Relaxed structures: Mg2Cd4S5Se

In Mg2Cd4S5Se, one Cd atom in 12 (site 2 of 4) was replaced by Al or Mn. All runs used one cell of 36 atoms, in which the atoms and the lattice relaxed.

Al substituting for Cd (site 2 of 4) in Mg2Cd4S5Se (Cm), 1 in 12, relaxed in r2SCAN:
36
Lattice="2.589 0 -9.4804 -7.6302 6.2131 0.0128 7.6302 6.2131 -0.0128" pbc="T T T"
Cd 6.66 4.156 -8.925
Cd -0.99 6.213 -8.901
Cd 6.66 8.27 -8.925
Mg 3.172 2.052 -8.432
Mg 3.173 6.213 -8.426
Mg 3.172 10.374 -8.432
S 4.367 4.15 -7.756
S 4.367 8.276 -7.756
S -3.279 6.213 -7.741
S 0.995 2.059 -7.299
S 0.995 6.213 -7.318
S 0.995 10.367 -7.299
Cd 0.805 4.149 -5.859
Cd 0.805 8.278 -5.859
Cd 8.428 6.213 -5.84
Mg 4.748 4.136 -5.309
Mg -2.863 6.213 -5.326
Mg 4.748 8.29 -5.309
Se -1.541 4.136 -4.64
Se -1.541 8.29 -4.64
Se 6.116 6.213 -4.432
S 2.631 4.131 -4.096
S -4.976 6.213 -4.101
S 2.631 8.295 -4.096
Cd 2.384 2.053 -2.653
Cd 2.384 10.373 -2.653
Cd 2.451 6.213 -2.646
Cd -1.14 4.152 -2.017
Al 6.525 6.213 -2.013
Cd -1.14 8.274 -2.017
S 0.077 1.881 -1.418
S 0.243 6.213 -1.365
S 0.077 10.545 -1.418
S 4.477 6.213 -0.994
S -3.422 4.136 -0.876
S -3.422 8.29 -0.876

Al substituting for Cd (site 2 of 4) in Mg2Cd4S5Se (Cm), 1 in 12, relaxed in PBEsol:
36
Lattice="2.5592 0 -9.4241 -7.5721 6.1725 0.0047 7.5721 6.1725 -0.0047" pbc="T T T"
Cd 6.611 4.125 -8.868
Cd -0.984 6.172 -8.854
Cd 6.611 8.219 -8.868
Mg 3.144 2.043 -8.389
Mg 3.139 6.172 -8.385
Mg 3.144 10.302 -8.389
S 4.34 4.123 -7.719
S -3.248 6.172 -7.709
S 4.34 8.221 -7.719
S 0.968 6.172 -7.265
S 0.972 2.046 -7.249
S 0.972 10.299 -7.249
Cd 0.799 4.119 -5.822
Cd 8.36 6.172 -5.795
Cd 0.799 8.226 -5.822
Mg 4.703 4.11 -5.278
Mg -2.843 6.172 -5.297
Mg 4.703 8.235 -5.278
Se -1.521 4.106 -4.603
Se -1.521 8.239 -4.603
Se 6.068 6.172 -4.41
S 2.593 4.101 -4.057
S -4.953 6.172 -4.074
S 2.593 8.244 -4.057
Cd 2.364 2.035 -2.63
Cd 2.424 6.172 -2.632
Cd 2.364 10.31 -2.63
Cd -1.135 4.122 -2.007
Al 6.464 6.172 -1.996
Cd -1.135 8.223 -2.007
S 0.075 1.888 -1.419
S 0.228 6.172 -1.375
S 0.075 10.457 -1.419
S 4.409 6.172 -0.973
S -3.395 4.11 -0.874
S -3.395 8.235 -0.874

Mn substituting for Cd (site 2 of 4) in Mg2Cd4S5Se (Cm), 1 in 12, spin-polarized, relaxed in r2SCAN:
36
Lattice="2.5519 0 -9.4659 -7.6033 6.2099 -0.0096 7.6033 6.2099 0.0096" pbc="T T T"
Cd 6.614 4.154 -8.898
Cd -1.001 6.21 -8.894
Cd 6.614 8.265 -8.898
Mg 3.15 2.064 -8.43
Mg 3.158 6.21 -8.422
Mg 3.15 10.356 -8.43
S 4.329 4.141 -7.739
S -3.283 6.21 -7.746
S 4.329 8.278 -7.739
S 0.971 2.063 -7.291
S 0.977 6.21 -7.301
S 0.971 10.357 -7.291
Cd 0.773 4.14 -5.845
Cd 8.344 6.21 -5.812
Cd 0.773 8.28 -5.845
Mg 4.721 4.154 -5.306
Mg -2.893 6.21 -5.326
Mg 4.721 8.266 -5.306
Se -1.57 4.138 -4.638
Se -1.57 8.281 -4.638
Se 6.038 6.21 -4.522
S 2.599 4.133 -4.084
S -5.004 6.21 -4.103
S 2.599 8.286 -4.084
Cd 2.376 2.06 -2.629
Cd 2.432 6.21 -2.631
Cd 2.376 10.36 -2.629
Cd -1.106 4.125 -2.033
Mn 6.498 6.21 -1.994
Cd -1.106 8.295 -2.033
S 0.146 1.993 -1.38
S 0.213 6.21 -1.369
S 0.146 10.427 -1.38
S -3.384 4.138 -0.886
S 4.322 6.21 -0.917
S -3.384 8.281 -0.886

Mn substituting for Cd (site 2 of 4) in Mg2Cd4S5Se (Cm), 1 in 12, spin-polarized, relaxed in PBEsol:
36
Lattice="2.5313 0 -9.4006 -7.5409 6.1649 -0.0093 7.5409 6.1649 0.0093" pbc="T T T"
Cd 6.565 4.128 -8.844
Cd -0.988 6.165 -8.837
Cd 6.565 8.202 -8.844
Mg 3.123 2.048 -8.385
Mg 3.133 6.165 -8.373
Mg 3.123 10.282 -8.385
S 4.306 4.111 -7.694
S -3.245 6.165 -7.702
S 4.306 8.218 -7.694
S 0.953 2.045 -7.235
S 0.961 6.165 -7.245
S 0.953 10.285 -7.235
Cd 0.773 4.109 -5.805
Cd 8.273 6.165 -5.766
Cd 0.773 8.22 -5.805
Mg 4.689 4.129 -5.265
Mg -2.867 6.165 -5.288
Mg 4.689 8.201 -5.265
Se -1.542 4.108 -4.597
Se -1.542 8.222 -4.597
Se 6.006 6.165 -4.449
S -4.972 6.165 -4.065
S 2.57 4.102 -4.046
S 2.57 8.228 -4.046
Cd 2.348 2.043 -2.609
Cd 2.414 6.165 -2.612
Cd 2.348 10.286 -2.609
Cd -1.101 4.092 -2.015
Mn 6.441 6.165 -1.964
Cd -1.101 8.238 -2.015
S 0.126 1.963 -1.392
S 0.205 6.165 -1.378
S 0.126 10.367 -1.392
S -3.36 4.107 -0.881
S 4.302 6.165 -0.921
S -3.36 8.222 -0.881
